Monoclinic BaMnSO from first principles

BaMnSO was built from BaCoSO (Cmcm) by replacing Co by Mn.

Method
Our DFT code relaxed the cell in HSE06, with our DFT code's soft PAW datasets, plane waves to 420 eV, Gaussian smearing of 0.02 eV, and energies, forces and stresses corrected to twice the k-points along each axis by r2SCAN's change. A copy was also relaxed with r2SCAN (our DFT code) and the machine-learned potential PET-OMat-S.

Computing times, on virtual CPUs of a shared AMD EPYC server
Method | k-points | One run
HSE06 (our DFT code) | 3×3×3 | 92 s on 4 CPUs
r2SCAN (our DFT code) | 5×4×4 | 2.2 min on 2 CPUs
r2SCAN+rVV10 (our DFT code) | 5×4×4 | 3.1 min on 8 CPUs
HSEsol (VASP) | 3×3×2 | not given
PET-OMat-S | n/a | under 1 s on 1 CPU
PBEsol+DMFT (w2dynamics) | 10×6×10 | not given
One run is the wall time to compute the 16-atom cell from scratch, at fixed geometry with those k-points, plus any analysis of its bands, orbitals and charges, which differs between methods. Semilocal runs correct the energies, forces and stresses of HSE06 (our DFT code) for a coarse k-mesh, and a single run's time leaves them out. DMFT's k-points and times are for primitive cells, which can have fewer atoms, and one run covers its bands and all the iterations of its loop.

To within 0.02 Å, the relaxed crystal has the higher symmetry Cmcm. In a test of crystals so near a higher symmetry, about one in twenty had stopped over 1 meV per atom short of its minimum. The formation energy's elemental references include antiferromagnetic fcc Mn and the S8 molecule. The HSE06 k-mesh is coarse, which can put its gap about 0.05 eV off. Bulk BaMnSO was computed with one antiparallel order, which can lower its symmetry. At its relaxed geometry under PBEsol, the parallel order ends about 440 meV per magnetic atom higher, and no other order was tried.

Structure
The crystal is monoclinic (P21/m). Its 16-atom cell in POSCAR format:
BaMnSO
1.0
0 0 6.1586
2.0464 -6.4767 0
8.1782 -0.0021 0
O S Mn Ba
4 4 4 4
Direct
0.5 0 0
0 0 0
0.5 0 0.5
0 0 0.5
0.75 0.6091 0.348
0.25 0.3909 0.152
0.75 0.6091 0.8479
0.25 0.3909 0.6521
0.75 0.806 0.0486
0.25 0.194 0.4514
0.75 0.806 0.5486
0.25 0.194 0.9514
0.75 0.2229 0.1943
0.25 0.7771 0.3057
0.75 0.2229 0.6943
0.25 0.7771 0.8057

Stability
At 0 K, HSE06 finds no imaginary vibration at the zone centre.

Properties
Property | Method and value
Band gap (eV) | HSE06 gives 3.15, r2SCAN gives 1.97
Formation energy (eV/atom) | HSE06 gives −2.096, r2SCAN gives −2.205
Volume per atom (Å³) | HSE06 gives 20.39, r2SCAN gives 20.17, PET-OMat-S gives 21.49
Bulk modulus (GPa) | PET-OMat-S gives 51

PBEsol in our DFT code disagrees on the band gap, giving 0.91 eV. Dynamical mean-field theory (PBEsol+DMFT in w2dynamics; U = 6.8 eV and J = 0.76 eV on Mn d; a static U of 8 eV on O p and 3 eV on S p) describes the paramagnet at 600 K. Such results depend on U and J, and a gap is typically 0.6 eV off. The paramagnet is an insulator, whose gap is set by a wide band with few states. It has a gap of about 3.0 eV and unscreened d moments of up to 4.7 μB.